Relaxed structures: La2OS2

One point defect at a time was put into La2OS2: O vacancy; S vacancy; La interstitial. The perfect cell has 30 atoms. Its lattice was held, and the atoms relaxed.

A neutral O vacancy in La2OS2 (Ibam), 30-atom cell, spin-polarized, relaxed in r2SCAN:
{"group": "C2", "cell": {"a": 8.812, "b": 11.692, "c": 13.542, "beta": 103.61}, "sites": [["La", "4c", 0.0507, 0.6384, 0.1606], ["La", "4c", 0.0668, 0.3535, 0.6558], ["La", "4c", 0.1007, 0.1444, 0.178], ["La", "4c", 0.113, 0.8558, 0.677], ["La", "4c", 0.225, 0.1412, 0.4875], ["La", "4c", 0.2298, 0.8671, 0.9803], ["O", "2b", 0, 0.2494, 0.5], ["O", "4c", 0.1613, 0.2491, 0.333], ["O", "4c", 0.1719, 0.7503, 0.8319], ["S", "4c", 0.0212, 0.3939, 0.1376], ["S", "4c", 0.0302, 0.6017, 0.6389], ["S", "4c", 0.1208, 0.8928, 0.1752], ["S", "4c", 0.1464, 0.1037, 0.6967], ["S", "4c", 0.1893, 0.8924, 0.4667], ["S", "4c", 0.2168, 0.1161, 0.9735]]}

A neutral S vacancy in La2OS2 (Ibam), 30-atom cell, spin-polarized, relaxed in r2SCAN:
29
Lattice="-3.2559 5.8461 -2.9684 -3.2559 -5.8461 -2.9684 -6.5118 0 11.8736" pbc="T T T"
O -6.579 -0.17 -4.469
La -5.138 1.152 -2.956
S -4.233 -1.657 -2.849
O -6.513 0.007 -1.467
S -5.357 -4.128 -0.012
La -7.929 1.286 0.024
La -1.319 1.289 0.012
S -4.268 1.668 -0.029
La -5.193 -1.234 0.05
La -4.641 4.562 0.086
O -6.524 0.041 1.496
S -4.258 -1.673 2.893
S -7.576 -4.122 2.96
La -7.936 -1.223 2.975
La -5.095 1.258 2.976
S -8.739 1.721 2.98
S -5.421 4.152 2.978
O -6.499 0.01 4.435
La -8.39 -4.585 5.915
S -8.694 -1.684 5.922
La -11.599 -1.275 5.909
La -5.107 -1.226 5.911
La -7.915 1.275 5.903
S -7.621 4.173 5.922
S -10.943 1.683 5.966
O -6.51 0.042 7.39
La -7.85 -1.248 8.805
S -8.717 1.713 8.896
O -6.624 -0.107 10.432

A neutral S vacancy in La2OS2 (Ibam), 30-atom cell, spin-polarized, relaxed in PBEsol:
29
Lattice="-3.1802 5.8171 -2.9299 -3.1802 -5.8171 -2.9299 -6.3605 0 11.7196" pbc="T T T"
O -6.434 -0.184 -4.414
La -5.009 1.136 -2.925
S -4.142 -1.644 -2.799
O -6.371 0.006 -1.448
S -5.21 -4.104 -0.014
La -5.092 -1.24 0.05
La -7.749 1.3 0.019
La -1.283 1.307 0.013
S -4.19 1.663 -0.037
La -4.543 4.526 0.092
O -6.377 0.048 1.476
S -7.425 -4.094 2.923
S -4.191 -1.666 2.861
La -7.754 -1.226 2.938
La -4.968 1.265 2.934
S -8.515 1.72 2.941
S -5.266 4.126 2.945
O -6.346 0.014 4.376
La -8.195 -4.551 5.845
S -8.459 -1.682 5.841
La -11.312 -1.278 5.835
La -4.981 -1.231 5.831
La -7.732 1.283 5.826
S -7.466 4.152 5.843
S -10.709 1.67 5.885
O -6.354 0.043 7.291
La -7.657 -1.259 8.682
S -8.488 1.708 8.782
O -6.481 -0.119 10.306

A neutral La interstitial in La2OS2 (Ibam), 30-atom cell, relaxed in r2SCAN:
{"group": "C2", "cell": {"a": 8.812, "b": 11.692, "c": 13.542, "beta": 103.61}, "sites": [["La", "2b", 0, 0.6339, 0.5], ["La", "4c", 0.0454, 0.3135, 0.6533], ["La", "4c", 0.0558, 0.0332, 0.1478], ["La", "4c", 0.1106, 0.5381, 0.1787], ["La", "4c", 0.1253, 0.8135, 0.7103], ["La", "4c", 0.2055, 0.9836, 0.5037], ["La", "4c", 0.2357, 0.8201, 0], ["O", "2a", 0, 0.9209, 0], ["O", "2b", 0, 0.4357, 0.5], ["O", "4c", 0.1743, 0.9254, 0.8469], ["O", "4c", 0.1746, 0.42, 0.3322], ["S", "4c", 0.0361, 0.2806, 0.1405], ["S", "4c", 0.04, 0.0619, 0.6585], ["S", "4c", 0.1477, 0.7839, 0.2003], ["S", "4c", 0.1481, 0.5629, 0.7014], ["S", "4c", 0.1911, 0.5765, 0.9704], ["S", "4c", 0.2394, 0.2418, 0.5188]]}

A neutral La interstitial in La2OS2 (Ibam), 30-atom cell, relaxed in PBEsol:
{"group": "C2", "cell": {"a": 8.648, "b": 11.634, "c": 13.334, "beta": 104.16}, "sites": [["La", "2b", 0, 0.6349, 0.5], ["La", "4c", 0.047, 0.3134, 0.6543], ["La", "4c", 0.0539, 0.0338, 0.1473], ["La", "4c", 0.1099, 0.538, 0.1791], ["La", "4c", 0.1222, 0.8127, 0.707], ["La", "4c", 0.2072, 0.9868, 0.502], ["La", "4c", 0.2354, 0.8176, 0.9991], ["O", "2a", 0, 0.9193, 0], ["O", "2b", 0, 0.4361, 0.5], ["O", "4c", 0.1744, 0.9243, 0.8453], ["O", "4c", 0.1749, 0.4205, 0.3328], ["S", "4c", 0.038, 0.2797, 0.1416], ["S", "4c", 0.0441, 0.0641, 0.6588], ["S", "4c", 0.1449, 0.7826, 0.1982], ["S", "4c", 0.1503, 0.5622, 0.7011], ["S", "4c", 0.1944, 0.5749, 0.9723], ["S", "4c", 0.2405, 0.2445, 0.5195]]}
